Relaxed structures: YTaN2

In YTaN2, one Y atom in 8 was replaced by Ti, La or Bi. All runs used one cell of 32 atoms, in which the atoms and the lattice relaxed.

YTaN2 (Pnma), relaxed in PBEsol:
{"group": "Pnma", "cell": {"a": 5.619, "b": 3.218, "c": 10.847}, "sites": [["N", "4c", 0.1598, 0.25, 0.7555], ["N", "4c", 0.2434, 0.25, 0.4941], ["Ta", "4c", 0.0843, 0.75, 0.3889], ["Y", "4c", 0.0889, 0.25, 0.1369]]}

YTaN2 (Pnma), relaxed in r2SCAN+D3(BJ):
{"group": "Pnma", "cell": {"a": 5.635, "b": 3.214, "c": 10.962}, "sites": [["N", "4c", 0.1625, 0.25, 0.7577], ["N", "4c", 0.2418, 0.25, 0.4969], ["Ta", "4c", 0.0806, 0.75, 0.3858], ["Y", "4c", 0.0889, 0.25, 0.1363]]}

YTaN2 (Pnma), relaxed in HSE06:
{"group": "Pnma", "cell": {"a": 5.632, "b": 3.214, "c": 10.982}, "sites": [["N", "4c", 0.1631, 0.25, 0.7583], ["N", "4c", 0.2408, 0.25, 0.4976], ["Ta", "4c", 0.0807, 0.75, 0.385], ["Y", "4c", 0.0894, 0.25, 0.1357]]}

Ti substituting for Y in YTaN2 (Pnma), 1 in 8, relaxed in r2SCAN:
32
Lattice="0 -6.4026 0 5.6302 -3.2013 0.0159 0.0306 3.2013 10.9021" pbc="T T T"
N 1.446 -7.201 0.033
N 1.446 -4.003 0.033
Ta 2.373 -5.602 1.244
Ta 2.367 -2.401 1.261
Y 5.133 -7.204 1.52
Y 5.133 -4 1.52
N 0.909 -5.602 2.682
N 0.91 -2.401 2.658
N 3.732 -5.602 2.832
N 3.739 -2.401 2.842
Y 2.315 -4.006 3.985
Y 2.315 -0.796 3.985
Ta 5.154 -5.602 4.275
Ta 5.17 -2.401 4.285
N 4.209 -7.13 5.48
N 1.497 -5.602 5.543
N 4.209 -4.074 5.48
N 1.371 -2.401 5.506
Ta 0.48 -4.02 6.674
Ta 0.48 -0.782 6.674
Ti 3.391 -5.602 6.857
Y 3.317 -2.401 6.953
N 1.965 -4.074 8.059
N 1.965 -0.728 8.059
N 4.748 -4.027 8.232
N 4.748 -0.774 8.232
Y 0.547 -2.401 9.406
Y 0.517 0.8 9.42
Ta 3.295 -4.053 9.615
Ta 3.295 -0.749 9.615
N 4.179 -2.401 10.862
N 4.218 0.8 10.867

Ti substituting for Y in YTaN2 (Pnma), 1 in 8, relaxed in PBEsol:
32
Lattice="0 -6.3739 0 5.5947 -3.1869 0.0142 0.0274 3.1869 10.7893" pbc="T T T"
N 1.424 -7.171 0.044
N 1.424 -3.983 0.044
Ta 2.34 -5.577 1.207
Ta 2.339 -2.39 1.22
Y 5.101 -7.171 1.504
Y 5.101 -3.983 1.504
N 0.894 -5.577 2.674
N 0.896 -2.39 2.654
N 3.696 -5.577 2.784
N 3.705 -2.39 2.796
Y 2.304 -3.987 3.932
Y 2.304 -0.793 3.932
Ta 5.108 -5.577 4.254
Ta 5.124 -2.39 4.267
N 4.178 -7.112 5.4
N 4.178 -4.043 5.4
N 1.487 -5.577 5.512
N 1.369 -2.39 5.469
Ta 0.491 -3.996 6.577
Ta 0.491 -0.785 6.577
Ti 3.342 -5.577 6.818
Y 3.299 -2.39 6.882
N 1.966 -4.063 7.987
N 1.966 -0.717 7.987
N 4.721 -4.018 8.121
N 4.721 -0.762 8.121
Y 0.539 -2.39 9.306
Y 0.51 0.797 9.318
Ta 3.287 -4.028 9.545
Ta 3.287 -0.752 9.545
N 4.202 -5.577 10.744
N 4.159 -2.39 10.728

Ti substituting for Y in YTaN2 (Pnma), 1 in 8, relaxed in r2SCAN+D3(BJ):
32
Lattice="0 -6.3765 0 5.6136 -3.1882 0.0148 0.0286 3.1882 10.8635" pbc="T T T"
N 1.437 -7.172 0.034
N 1.437 -3.987 0.034
Ta 2.364 -5.579 1.236
Ta 2.36 -2.391 1.251
Y 5.118 -7.175 1.515
Y 5.118 -3.984 1.515
N 0.906 -5.579 2.675
N 0.908 -2.391 2.652
N 3.721 -5.579 2.819
N 3.728 -2.391 2.83
Y 2.309 -3.989 3.968
Y 2.309 -0.794 3.968
Ta 5.139 -5.579 4.262
Ta 5.155 -2.391 4.276
N 4.19 -7.102 5.46
N 1.5 -5.579 5.525
N 4.19 -4.057 5.46
N 1.371 -2.391 5.487
Ta 0.477 -4.003 6.645
Ta 0.477 -0.779 6.645
Ti 3.371 -5.579 6.837
Y 3.306 -2.391 6.928
N 1.959 -4.059 8.031
N 1.959 -0.723 8.031
N 4.732 -4.012 8.199
N 4.732 -0.771 8.199
Y 0.544 -2.391 9.369
Y 0.513 0.797 9.384
Ta 3.285 -4.035 9.585
Ta 3.285 -0.748 9.585
N 4.168 -2.391 10.821
N 4.21 0.797 10.828

Ti substituting for Y in YTaN2 (Pnma), 1 in 8, relaxed in HSE06:
32
Lattice="0 -6.3741 0 5.6101 -3.1871 0.0171 0.0328 3.1871 10.8904" pbc="T T T"
N 1.442 -7.169 0.03
N 1.442 -3.985 0.03
Ta 2.361 -5.577 1.25
Ta 2.356 -2.39 1.265
Y 5.112 -7.172 1.513
Y 5.112 -3.982 1.513
N 0.905 -5.577 2.676
N 0.908 -2.39 2.653
N 3.72 -5.577 2.831
N 3.726 -2.39 2.841
Y 2.303 -3.988 3.986
Y 2.303 -0.792 3.986
Ta 5.135 -5.577 4.261
Ta 5.145 -2.39 4.273
N 4.198 -7.097 5.485
N 1.481 -5.577 5.525
N 4.198 -4.057 5.485
N 1.366 -2.39 5.493
Ta 0.484 -4.001 6.675
Ta 0.484 -0.78 6.675
Ti 3.413 -5.577 6.842
Y 3.307 -2.39 6.944
N 1.958 -4.055 8.051
N 1.958 -0.726 8.051
N 4.732 -4.011 8.225
N 4.732 -0.77 8.225
Y 0.551 -2.39 9.403
Y 0.518 0.797 9.414
Ta 3.286 -4.035 9.601
Ta 3.286 -0.745 9.601
N 4.163 -2.39 10.856
N 4.203 0.797 10.86

La substituting for Y in YTaN2 (Pnma), 1 in 8, relaxed in r2SCAN:
32
Lattice="0 -6.5022 0 5.6828 -3.2511 -0.0076 -0.0145 3.2511 11.0241" pbc="T T T"
N 1.474 -7.313 0.05
N 1.474 -4.065 0.05
Ta 2.383 -2.438 1.249
Ta 2.378 -5.689 1.259
Y 5.175 -7.315 1.489
Y 5.175 -4.064 1.489
N 0.922 -5.689 2.65
N 0.922 -2.438 2.664
N 3.762 -5.689 2.835
N 3.755 -2.438 2.821
Y 2.339 -4.059 3.989
Y 2.339 -0.818 3.989
Ta 5.24 -5.689 4.224
Ta 5.231 -2.438 4.225
N 4.36 -7.362 5.424
N 4.36 -4.017 5.424
N 1.364 -2.438 5.544
N 1.3 0.813 5.508
Ta 0.44 -4.059 6.786
Ta 0.44 -0.818 6.786
La 3.316 -5.689 6.998
Y 3.34 -2.438 7.014
N 1.878 -4.011 8.221
N 1.878 -0.866 8.221
N 4.757 -4.028 8.379
N 4.757 -0.849 8.379
Y 0.475 -2.438 9.537
Y 0.5 0.813 9.528
Ta 3.284 -4.035 9.782
Ta 3.284 -0.842 9.782
N 4.203 -2.438 10.991
N 4.186 0.813 10.982

La substituting for Y in YTaN2 (Pnma), 1 in 8, relaxed in PBEsol:
32
Lattice="0 -6.4825 0 5.6487 -3.2413 -0.0063 -0.0122 3.2413 10.8755" pbc="T T T"
N 1.454 -4.053 0.085
N 1.454 -0.809 0.085
Ta 2.345 -5.672 1.202
Ta 2.345 -2.431 1.195
Y 5.147 -7.292 1.477
Y 5.147 -4.052 1.477
N 0.904 -5.672 2.639
N 0.903 -2.431 2.653
N 3.727 -5.672 2.767
N 3.719 -2.431 2.754
Y 2.324 -4.048 3.934
Y 2.324 -0.814 3.934
Ta 5.185 -5.672 4.204
Ta 5.177 -2.431 4.197
N 4.32 -7.332 5.321
N 4.32 -4.012 5.321
N 1.367 -2.431 5.498
N 1.301 0.81 5.468
Ta 0.459 -4.047 6.657
Ta 0.459 -0.815 6.657
La 3.3 -5.672 6.918
Y 3.317 -2.431 6.927
N 1.884 -4.001 8.138
N 1.884 -0.861 8.138
N 4.748 -4.014 8.242
N 4.748 -0.848 8.242
Y 0.476 -2.431 9.399
Y 0.497 0.81 9.392
Ta 3.289 -4.027 9.686
Ta 3.289 -0.835 9.686
N 4.197 -2.431 10.813
N 4.174 0.81 10.799

La substituting for Y in YTaN2 (Pnma), 1 in 8, relaxed in r2SCAN+D3(BJ):
32
Lattice="0 -6.4753 0 5.6666 -3.2376 -0.0078 -0.0149 3.2376 10.9857" pbc="T T T"
N 1.465 -7.283 0.053
N 1.465 -4.049 0.053
Ta 2.368 -5.666 1.248
Ta 2.372 -2.428 1.239
Y 5.159 -7.284 1.484
Y 5.159 -4.047 1.484
N 0.919 -5.666 2.642
N 0.919 -2.428 2.656
N 3.751 -5.666 2.821
N 3.744 -2.428 2.807
Y 2.333 -4.042 3.974
Y 2.333 -0.814 3.974
Ta 5.223 -5.666 4.212
Ta 5.214 -2.428 4.211
N 4.343 -7.331 5.403
N 4.343 -4 5.403
N 1.365 -2.428 5.526
N 1.299 0.809 5.49
Ta 0.44 -4.042 6.759
Ta 0.44 -0.815 6.759
La 3.306 -5.666 6.975
Y 3.329 -2.428 6.99
N 1.873 -3.994 8.196
N 1.873 -0.863 8.196
N 4.744 -4.011 8.348
N 4.744 -0.845 8.348
Y 0.474 -2.428 9.503
Y 0.5 0.809 9.494
Ta 3.277 -4.019 9.753
Ta 3.277 -0.837 9.753
N 4.197 -2.428 10.949
N 4.179 0.809 10.94

La substituting for Y in YTaN2 (Pnma), 1 in 8, relaxed in HSE06:
32
Lattice="0 -6.4738 0 5.6639 -3.2369 -0.0059 -0.0113 3.2369 11.0167" pbc="T T T"
N 1.473 -7.281 0.036
N 1.473 -4.048 0.036
Ta 2.372 -5.665 1.271
Ta 2.377 -2.428 1.261
Y 5.156 -7.283 1.484
Y 5.156 -4.046 1.484
N 0.924 -5.665 2.647
N 0.924 -2.428 2.66
N 3.755 -5.665 2.841
N 3.748 -2.428 2.828
Y 2.33 -4.041 3.994
Y 2.33 -0.814 3.994
Ta 5.221 -5.665 4.22
Ta 5.213 -2.428 4.22
N 4.346 -7.33 5.431
N 4.346 -3.999 5.431
N 1.359 -2.428 5.535
N 1.3 0.809 5.501
Ta 0.443 -4.042 6.785
Ta 0.443 -0.813 6.785
La 3.31 -5.665 6.989
Y 3.334 -2.428 7.002
N 1.87 -3.994 8.207
N 1.87 -0.861 8.207
N 4.738 -4.012 8.376
N 4.738 -0.844 8.376
Y 0.478 -2.428 9.535
Y 0.504 0.809 9.527
Ta 3.274 -4.017 9.764
Ta 3.274 -0.838 9.764
N 4.187 -2.428 10.995
N 4.173 0.809 10.988

Bi substituting for Y in YTaN2 (Pnma), 1 in 8, relaxed in r2SCAN:
32
Lattice="0 -6.4899 0 5.6751 -3.245 -0.0101 -0.0194 3.245 11.0443" pbc="T T T"
N 1.457 -7.303 0.038
N 1.457 -4.054 0.038
Ta 2.376 -2.434 1.247
Ta 2.378 -5.679 1.257
Y 5.165 -7.301 1.484
Y 5.165 -4.057 1.484
N 0.923 -5.679 2.656
N 0.919 -2.434 2.662
N 3.754 -5.679 2.836
N 3.749 -2.434 2.822
Y 2.337 -4.058 4.006
Y 2.337 -0.809 4.006
Ta 5.23 -5.679 4.216
Ta 5.224 -2.434 4.203
N 4.354 -7.352 5.403
N 4.354 -4.005 5.403
N 1.354 -2.434 5.544
N 1.293 0.811 5.53
Ta 0.428 -4.05 6.786
Ta 0.428 -0.818 6.786
Y 3.31 -2.434 7.001
Bi 3.476 -5.679 7.19
N 1.85 -3.991 8.217
N 1.85 -0.876 8.217
N 4.74 -3.987 8.394
N 4.74 -0.88 8.394
Y 0.475 -2.434 9.58
Y 0.496 0.811 9.554
Ta 3.259 -4.037 9.793
Ta 3.259 -0.83 9.793
N 4.179 -2.434 11.005
N 4.175 0.811 11.004

Bi substituting for Y in YTaN2 (Pnma), 1 in 8, relaxed in PBEsol:
32
Lattice="0 -6.4643 0 5.6438 -3.2321 -0.0057 -0.011 3.2321 10.9059" pbc="T T T"
N 1.436 -4.038 0.064
N 1.436 -0.81 0.064
Ta 2.351 -5.656 1.209
Ta 2.345 -2.424 1.201
Y 5.141 -7.271 1.473
Y 5.141 -4.041 1.473
N 0.905 -5.656 2.649
N 0.899 -2.424 2.652
N 3.723 -5.656 2.78
N 3.718 -2.424 2.768
Y 2.324 -4.041 3.95
Y 2.324 -0.807 3.95
Ta 5.178 -5.656 4.208
Ta 5.176 -2.424 4.182
N 4.325 -7.309 5.3
N 4.325 -4.003 5.3
N 1.373 -2.424 5.494
N 1.312 0.808 5.488
Ta 0.449 -4.025 6.676
Ta 0.449 -0.823 6.676
Y 3.303 -2.424 6.927
Bi 3.422 -5.656 7.105
N 1.866 -3.977 8.139
N 1.866 -0.871 8.139
N 4.739 -3.974 8.268
N 4.739 -0.874 8.268
Y 0.494 0.808 9.433
Y 0.475 -2.424 9.455
Ta 3.268 -4.025 9.709
Ta 3.268 -0.823 9.709
N 4.182 -2.424 10.848
N 4.172 0.808 10.847

Bi substituting for Y in YTaN2 (Pnma), 1 in 8, relaxed in r2SCAN+D3(BJ):
32
Lattice="0 -6.4599 0 5.6576 -3.2299 -0.0098 -0.0188 3.2299 11.01" pbc="T T T"
N 1.449 -7.269 0.038
N 1.449 -4.035 0.038
Ta 2.368 -2.422 1.241
Ta 2.37 -5.652 1.251
Y 5.149 -7.267 1.48
Y 5.149 -4.038 1.48
N 0.92 -5.652 2.651
N 0.917 -2.422 2.656
N 3.743 -5.652 2.825
N 3.738 -2.422 2.812
Y 2.329 -4.04 3.993
Y 2.329 -0.805 3.993
Ta 5.212 -5.652 4.207
Ta 5.207 -2.422 4.192
N 4.335 -7.315 5.388
N 4.335 -3.99 5.388
N 1.354 -2.422 5.527
N 1.296 0.807 5.516
Ta 0.428 -4.03 6.763
Ta 0.428 -0.815 6.763
Y 3.302 -2.422 6.98
Bi 3.458 -5.652 7.162
N 1.847 -3.975 8.193
N 1.847 -0.87 8.193
N 4.727 -3.969 8.366
N 4.727 -0.875 8.366
Y 0.472 -2.422 9.548
Y 0.495 0.807 9.524
Ta 3.252 -4.018 9.765
Ta 3.252 -0.826 9.765
N 4.172 -2.422 10.971
N 4.167 0.807 10.97

Bi substituting for Y in YTaN2 (Pnma), 1 in 8, relaxed in HSE06:
32
Lattice="0 -6.461 0 5.6552 -3.2305 -0.0116 -0.0223 3.2305 11.0332" pbc="T T T"
N 1.454 -7.27 0.031
N 1.454 -4.037 0.031
Ta 2.366 -5.653 1.262
Ta 2.365 -2.423 1.251
Y 5.143 -7.268 1.476
Y 5.143 -4.038 1.476
N 0.922 -5.653 2.65
N 0.919 -2.423 2.655
N 3.745 -5.653 2.834
N 3.738 -2.423 2.821
Y 2.325 -4.04 4.006
Y 2.325 -0.805 4.006
Ta 5.21 -5.653 4.201
Ta 5.203 -2.423 4.191
N 4.331 -7.318 5.413
N 4.331 -3.989 5.413
N 1.343 -2.423 5.533
N 1.288 0.808 5.519
Ta 0.429 -4.037 6.785
Ta 0.429 -0.808 6.785
Y 3.3 -2.423 6.987
Bi 3.475 -5.653 7.161
N 1.839 -3.978 8.205
N 1.839 -0.868 8.205
N 4.715 -3.971 8.388
N 4.715 -0.874 8.388
Y 0.496 0.808 9.549
Y 0.472 -2.423 9.575
Ta 3.248 -4.018 9.776
Ta 3.248 -0.828 9.776
N 4.16 -2.423 10.999
N 4.156 0.808 10.998
